Relaxed structures from a DFT study of F on C's site in C (Fd-3m)

They can include metastable forms, forms that only their symmetry keeps from distorting, and reference structures, such as a clean host or a free molecule. Many lattices were held, and may come from another functional.

A supercell with the defect (63 C and 1 F atoms, charge -1, net moment 2 μB), relaxed in r2SCAN:
64
Lattice="0 0 7.1222 0 -7.1222 0 7.1222 0 0" pbc="T T T"
C 4.005 -6.679 0.443
C 2.23 -4.902 0.423
C 0.447 -3.115 0.443
C 4.006 -3.117 0.444
C 5.792 -1.34 0.423
C 5.745 -4.856 0.472
C 2.24 -1.35 0.451
F 0.177 -6.41 0.712
C 3.107 -5.793 1.329
C 1.325 -4.013 1.329
C 4.871 -3.981 1.339
C 3.134 -2.244 1.322
C 6.683 -2.217 1.329
C 4.903 -0.435 1.329
C 6.525 -5.635 1.487
C 1.496 -0.606 1.455
C 2.23 -6.7 2.22
C 3.99 -4.894 2.228
C 2.224 -3.123 2.22
C 5.784 -3.1 2.228
C 0.467 -1.34 2.22
C 4.013 -1.334 2.22
C 5.745 -6.65 2.267
C 0.418 -4.856 2.267
C 1.325 -5.793 3.109
C 4.871 -5.784 3.141
C 3.108 -4.008 3.114
C 6.674 -3.981 3.141
C 1.329 -2.239 3.124
C 4.898 -2.219 3.114
C 3.129 -0.439 3.124
C 6.683 -0.435 3.109
C 0.447 -6.679 4.007
C 4.006 -6.678 4.006
C 2.224 -4.902 3.999
C 5.784 -4.894 4.022
C 0.446 -3.117 4.006
C 4.005 -3.116 4.007
C 2.226 -1.336 4.006
C 5.792 -1.334 3.999
C 3.134 -5.8 4.878
C 6.683 -5.793 4.906
C 1.329 -3.998 4.883
C 4.898 -4.008 4.904
C 3.115 -2.226 4.897
C 6.69 -2.244 4.878
C 1.338 -0.448 4.895
C 4.888 -0.439 4.883
C 2.24 -6.671 5.772
C 5.792 -6.7 5.782
C 0.467 -4.902 5.782
C 4.013 -4.902 5.788
C 2.226 -3.116 5.786
C 5.792 -3.123 5.788
C 0.439 -1.35 5.772
C 4.006 -1.336 5.786
C 1.496 -5.667 6.517
C 6.557 -0.606 6.517
C 4.903 -5.793 6.687
C 3.129 -3.998 6.684
C 6.683 -4.013 6.687
C 1.338 -2.227 6.674
C 4.888 -2.239 6.684
C 3.117 -0.448 6.674

A supercell with the defect (215 C and 1 F atoms, charge -1, net moment 2 μB), relaxed in r2SCAN:
216
Lattice="0 0 10.6834 0 -10.6834 0 10.6834 0 0" pbc="T T T"
C 4.006 -10.242 0.441
C 7.568 -10.237 0.446
C 2.234 -8.461 0.422
C 5.786 -8.458 0.444
C 0.444 -6.677 0.446
C 4.016 -6.669 0.442
C 7.552 -6.662 0.448
C 2.227 -4.899 0.443
C 5.788 -4.898 0.444
C 9.349 -4.895 0.444
C 0.45 -3.115 0.441
C 4.023 -3.132 0.444
C 7.56 -3.126 0.442
C 5.789 -1.337 0.443
C 9.352 -1.343 0.422
C 9.301 -8.41 0.474
C 2.246 -1.355 0.451
F 0.173 -9.966 0.717
C 3.11 -9.356 1.327
C 6.673 -9.346 1.338
C 1.324 -7.572 1.332
C 4.896 -7.567 1.334
C 8.423 -7.533 1.344
C 3.117 -5.788 1.333
C 6.67 -5.78 1.336
C 10.236 -5.783 1.338
C 1.338 -4.008 1.333
C 4.904 -4.013 1.333
C 8.458 -4.005 1.334
C 3.143 -2.253 1.325
C 6.679 -2.227 1.333
C 10.247 -2.22 1.327
C 4.899 -0.447 1.333
C 8.463 -0.434 1.332
C 10.082 -9.192 1.492
C 1.5 -0.609 1.459
C 2.234 -10.261 2.222
C 5.786 -10.239 2.225
C 4.002 -8.463 2.22
C 7.549 -8.447 2.236
C 2.223 -6.682 2.221
C 5.782 -6.675 2.227
C 9.337 -6.658 2.236
C 0.446 -4.895 2.225
C 4.007 -4.899 2.225
C 7.565 -4.891 2.227
C 2.231 -3.124 2.225
C 5.79 -3.117 2.225
C 9.354 -3.111 2.22
C 0.468 -1.343 2.222
C 4.015 -1.341 2.225
C 7.573 -1.332 2.221
C 9.301 -10.209 2.273
C 0.416 -8.41 2.273
C 1.324 -9.352 3.111
C 4.896 -9.349 3.116
C 3.113 -7.572 3.112
C 6.667 -7.562 3.122
C 1.335 -5.786 3.116
C 4.894 -5.787 3.116
C 8.452 -5.777 3.122
C 3.118 -4.01 3.115
C 6.678 -4.004 3.116
C 10.239 -4.005 3.116
C 1.333 -2.244 3.131
C 4.901 -2.227 3.115
C 8.462 -2.223 3.112
C 3.134 -0.442 3.131
C 6.676 -0.444 3.116
C 10.242 -0.434 3.111
C 8.423 -9.339 3.151
C 10.23 -7.533 3.151
C 0.444 -10.237 4.006
C 4.016 -10.242 4.014
C 7.552 -10.235 4.021
C 2.223 -8.462 4.001
C 5.782 -8.456 4.009
C 9.337 -8.447 4.025
C 0.442 -6.662 4.021
C 4.004 -6.679 4.004
C 7.563 -6.673 4.01
C 2.228 -4.899 4.005
C 5.786 -4.896 4.006
C 9.347 -4.891 4.009
C 0.449 -3.126 4.014
C 4.008 -3.117 4.004
C 7.57 -3.114 4.004
C 2.229 -1.339 4.009
C 5.79 -1.337 4.005
C 9.353 -1.332 4.001
C 3.117 -9.35 4.895
C 6.67 -9.348 4.904
C 10.236 -9.346 4.901
C 1.335 -7.567 4.897
C 4.894 -7.568 4.896
C 8.452 -7.562 4.907
C 3.116 -5.789 4.894
C 6.675 -5.785 4.898
C 10.238 -5.78 4.904
C 1.336 -4.012 4.899
C 4.897 -4.007 4.895
C 8.458 -4.004 4.896
C 3.119 -2.228 4.896
C 6.679 -2.226 4.894
C 10.241 -2.227 4.895
C 1.337 -0.446 4.896
C 4.902 -0.446 4.899
C 8.457 -0.444 4.897
C 2.227 -10.24 5.784
C 5.788 -10.239 5.786
C 9.349 -10.239 5.788
C 0.446 -8.458 5.788
C 4.007 -8.458 5.784
C 7.565 -8.456 5.792
C 2.228 -6.678 5.784
C 5.786 -6.677 5.787
C 9.347 -6.675 5.792
C 0.447 -4.898 5.786
C 4.008 -4.898 5.785
C 7.568 -4.896 5.787
C 2.229 -3.119 5.785
C 5.789 -3.117 5.785
C 9.349 -3.117 5.784
C 0.447 -1.337 5.784
C 4.01 -1.338 5.785
C 7.569 -1.337 5.784
C 4.904 -9.35 6.67
C 1.338 -9.35 6.675
C 8.458 -9.349 6.678
C 3.118 -7.568 6.673
C 6.678 -7.568 6.68
C 10.239 -7.567 6.678
C 1.336 -5.784 6.671
C 4.897 -5.788 6.677
C 8.458 -5.787 6.68
C 3.118 -4.008 6.675
C 6.678 -4.007 6.677
C 10.241 -4.013 6.67
C 1.338 -2.23 6.672
C 4.898 -2.227 6.675
C 8.459 -2.227 6.673
C 3.121 -0.448 6.672
C 6.675 -0.446 6.671
C 10.24 -0.447 6.675
C 0.45 -10.242 7.568
C 4.023 -10.239 7.551
C 7.56 -10.242 7.557
C 2.231 -8.459 7.559
C 5.79 -8.458 7.566
C 9.354 -8.463 7.572
C 0.449 -6.669 7.557
C 4.008 -6.679 7.566
C 7.57 -6.679 7.569
C 2.229 -4.899 7.564
C 5.789 -4.898 7.566
C 9.349 -4.899 7.566
C 0.446 -3.132 7.551
C 4.008 -3.118 7.565
C 7.57 -3.117 7.566
C 2.228 -1.337 7.564
C 5.789 -1.338 7.564
C 9.349 -1.341 7.559
C 3.143 -9.358 8.43
C 1.333 -7.552 8.44
C 10.248 -2.253 8.43
C 8.443 -0.442 8.44
C 10.247 -9.356 8.463
C 6.679 -9.35 8.457
C 4.901 -7.568 8.456
C 8.462 -7.572 8.461
C 3.119 -5.787 8.455
C 6.679 -5.789 8.457
C 10.241 -5.788 8.457
C 1.338 -4.011 8.453
C 4.898 -4.008 8.456
C 8.459 -4.01 8.456
C 3.118 -2.228 8.455
C 6.678 -2.228 8.455
C 1.339 -0.449 8.455
C 4.902 -0.448 8.453
C 9.352 -10.261 9.34
C 2.246 -10.233 9.328
C 5.789 -10.24 9.346
C 0.468 -8.461 9.34
C 4.015 -8.459 9.342
C 2.229 -6.674 9.345
C 5.79 -6.678 9.346
C 0.447 -4.899 9.346
C 4.01 -4.899 9.345
C 7.569 -4.899 9.346
C 2.228 -3.119 9.346
C 5.789 -3.119 9.345
C 9.349 -3.124 9.342
C 0.44 -1.355 9.328
C 4.009 -1.337 9.346
C 7.565 -1.339 9.345
C 7.573 -8.462 9.351
C 9.353 -6.682 9.351
C 1.5 -9.224 10.074
C 10.115 -0.609 10.074
C 8.463 -9.352 10.249
C 4.899 -9.35 10.236
C 3.134 -7.552 10.241
C 6.676 -7.567 10.239
C 10.242 -7.572 10.249
C 1.337 -5.788 10.237
C 4.902 -5.784 10.238
C 8.457 -5.786 10.239
C 3.121 -4.011 10.235
C 6.675 -4.012 10.238
C 10.24 -4.008 10.236
C 1.339 -2.229 10.234
C 4.902 -2.23 10.235
C 8.443 -2.244 10.241
C 3.119 -0.449 10.234
C 6.678 -0.446 10.237

A supercell with the defect (63 C and 1 F atoms, charge -1, net moment 2 μB), relaxed in HSE06 with r2SCAN's correction to the forces for the k-mesh:
64
Lattice="0 0 7.0868 0 -7.0868 0 7.0868 0 0" pbc="T T T"
C 3.988 -6.648 0.438
C 2.224 -4.879 0.42
C 0.448 -3.102 0.438
C 3.99 -3.103 0.439
C 2.235 -1.348 0.443
C 5.766 -1.337 0.42
C 5.72 -4.833 0.466
F 0.178 -6.376 0.711
C 3.094 -5.765 1.322
C 1.32 -3.994 1.322
C 4.849 -3.962 1.332
C 3.12 -2.234 1.314
C 6.651 -2.207 1.322
C 4.881 -0.434 1.322
C 1.49 -0.603 1.445
C 6.496 -5.609 1.477
C 2.224 -6.666 2.208
C 3.975 -4.872 2.214
C 2.216 -3.109 2.206
C 5.759 -3.088 2.214
C 0.466 -1.337 2.208
C 3.996 -1.329 2.206
C 5.72 -6.62 2.253
C 0.42 -4.833 2.254
C 1.32 -5.764 3.092
C 4.849 -5.755 3.124
C 3.095 -3.989 3.098
C 6.641 -3.962 3.124
C 1.324 -2.229 3.107
C 4.875 -2.208 3.098
C 3.115 -0.438 3.107
C 6.651 -0.434 3.092
C 0.448 -6.648 3.985
C 3.99 -6.647 3.983
C 2.216 -4.88 3.977
C 5.759 -4.872 3.998
C 0.447 -3.103 3.983
C 3.989 -3.103 3.984
C 2.219 -1.332 3.982
C 5.767 -1.329 3.977
C 3.12 -5.772 4.853
C 6.651 -5.765 4.879
C 1.324 -3.979 4.858
C 4.875 -3.989 4.878
C 3.102 -2.216 4.871
C 6.659 -2.234 4.853
C 1.334 -0.447 4.869
C 4.866 -0.438 4.858
C 5.766 -6.666 5.749
C 2.235 -6.643 5.738
C 0.466 -4.879 5.749
C 0.443 -1.348 5.738
C 3.996 -4.88 5.757
C 2.219 -3.104 5.754
C 5.767 -3.109 5.757
C 3.991 -1.332 5.754
C 1.49 -5.641 6.483
C 6.529 -0.603 6.484
C 3.115 -3.979 6.649
C 1.334 -2.217 6.639
C 4.866 -2.228 6.649
C 3.104 -0.447 6.639
C 4.881 -5.764 6.653
C 6.651 -3.994 6.653

A supercell with the defect (63 C and 1 F atoms, charge -1, net moment 2 μB), relaxed in PBEsol with r2SCAN's correction to the forces for the k-mesh:
64
Lattice="0 0 7.1099 0 -7.1099 0 7.1099 0 0" pbc="T T T"
C 4.001 -6.67 0.44
C 2.231 -4.894 0.421
C 0.449 -3.111 0.44
C 4.003 -3.114 0.44
C 2.24 -1.35 0.446
C 5.784 -1.341 0.421
C 5.741 -4.851 0.466
F 0.19 -6.411 0.699
C 3.104 -5.783 1.326
C 1.325 -4.006 1.327
C 4.866 -3.976 1.336
C 3.13 -2.241 1.32
C 6.673 -2.214 1.326
C 4.896 -0.436 1.327
C 6.519 -5.629 1.48
C 1.496 -0.606 1.456
C 2.231 -6.688 2.216
C 3.988 -4.888 2.221
C 2.223 -3.119 2.214
C 5.778 -3.098 2.221
C 0.468 -1.341 2.216
C 4.009 -1.334 2.214
C 5.741 -6.644 2.258
C 0.424 -4.851 2.258
C 1.325 -5.783 3.103
C 4.866 -5.774 3.133
C 3.105 -4.001 3.108
C 6.663 -3.976 3.133
C 1.329 -2.236 3.118
C 4.891 -2.216 3.108
C 3.125 -0.439 3.118
C 6.672 -0.436 3.103
C 0.449 -6.67 3.998
C 4.003 -6.669 3.996
C 2.223 -4.896 3.99
C 5.778 -4.888 4.011
C 0.449 -3.114 3.996
C 4.002 -3.112 3.997
C 2.226 -1.336 3.996
C 5.785 -1.334 3.99
C 3.13 -5.79 4.869
C 6.673 -5.783 4.895
C 1.329 -3.991 4.874
C 4.891 -4.001 4.894
C 3.112 -2.222 4.887
C 6.679 -2.241 4.869
C 1.337 -0.447 4.886
C 4.881 -0.439 4.874
C 2.24 -6.663 5.76
C 5.784 -6.688 5.768
C 0.468 -4.894 5.768
C 4.009 -4.896 5.776
C 2.226 -3.113 5.773
C 5.785 -3.119 5.776
C 0.443 -1.35 5.76
C 4.003 -1.336 5.773
C 1.496 -5.654 6.504
C 6.543 -0.606 6.504
C 4.896 -5.783 6.674
C 3.125 -3.991 6.67
C 6.672 -4.006 6.674
C 1.337 -2.223 6.662
C 4.881 -2.236 6.67
C 3.113 -0.447 6.662
